Relaxed structures: Pt3In7

The amount of Ga in Pt3In7 was varied, by putting it in place of one In atom (7-fold site) in cells of 40 and 20 atoms. In each cell the atoms and the lattice relaxed.

Ga substituting for In (7-fold site) in Pt3In7 (Im-3m), 3.57% Ga, relaxed in r2SCAN (VASP):
{"group": "R3m", "cell": {"a": 13.407, "c": 16.462}, "sites": [["Ga", "3a", 0, 0, 0.8439], ["In", "3a", 0, 0, 0.1629], ["In", "3a", 0, 0, 0.3365], ["In", "3a", 0, 0, 0.6731], ["In", "9b", 0.1071, 0.2142, 0.5542], ["In", "9b", 0.1084, 0.2167, 0.0537], ["In", "9b", 0.2175, 0.1087, 0.4453], ["In", "9b", 0.218, 0.109, 0.9451], ["In", "18c", 0.0826, 0.4146, 0.9163], ["In", "18c", 0.0844, 0.4172, 0.4164], ["Pt", "9b", 0.1036, 0.5518, 0.0509], ["Pt", "9b", 0.111, 0.5555, 0.5498], ["Pt", "9b", 0.2178, 0.4356, 0.7817], ["Pt", "9b", 0.2187, 0.4374, 0.2818]]}

Ga substituting for In (7-fold site) in Pt3In7 (Im-3m), 3.57% Ga, relaxed in PBEsol (VASP):
{"group": "R3m", "cell": {"a": 13.317, "c": 16.335}, "sites": [["Ga", "3a", 0, 0, 0.8443], ["In", "3a", 0, 0, 0.1635], ["In", "3a", 0, 0, 0.3371], ["In", "3a", 0, 0, 0.6738], ["In", "9b", 0.1068, 0.2135, 0.554], ["In", "9b", 0.1081, 0.2161, 0.0535], ["In", "9b", 0.2188, 0.1094, 0.445], ["In", "9b", 0.2191, 0.1096, 0.9447], ["In", "18c", 0.0827, 0.4147, 0.9163], ["In", "18c", 0.0842, 0.417, 0.4165], ["Pt", "9b", 0.1033, 0.5516, 0.0508], ["Pt", "9b", 0.1104, 0.5552, 0.5497], ["Pt", "9b", 0.2177, 0.4354, 0.7818], ["Pt", "9b", 0.2185, 0.437, 0.2818]]}

Ga substituting for In (7-fold site) in Pt3In7 (Im-3m), 7.14% Ga, relaxed in r2SCAN (VASP):
{"group": "R3m", "cell": {"a": 13.368, "c": 8.223}, "sites": [["Ga", "3a", 0, 0, 0.312], ["In", "3a", 0, 0, 0.6534], ["In", "9b", 0.1065, 0.2129, 0.8931], ["In", "9b", 0.2187, 0.1093, 0.1111], ["In", "18c", 0.0836, 0.4151, 0.1678], ["Pt", "9b", 0.1108, 0.5554, 0.9023], ["Pt", "9b", 0.218, 0.4359, 0.4361]]}

Ga substituting for In (7-fold site) in Pt3In7 (Im-3m), 7.14% Ga, relaxed in PBEsol (VASP):
{"group": "R3m", "cell": {"a": 13.27, "c": 8.172}, "sites": [["Ga", "3a", 0, 0, 0.3111], ["In", "3a", 0, 0, 0.6521], ["In", "9b", 0.1062, 0.2124, 0.8937], ["In", "9b", 0.2199, 0.1099, 0.1113], ["In", "18c", 0.0835, 0.4149, 0.1677], ["Pt", "9b", 0.1103, 0.5551, 0.9025], ["Pt", "9b", 0.2178, 0.4356, 0.4361]]}
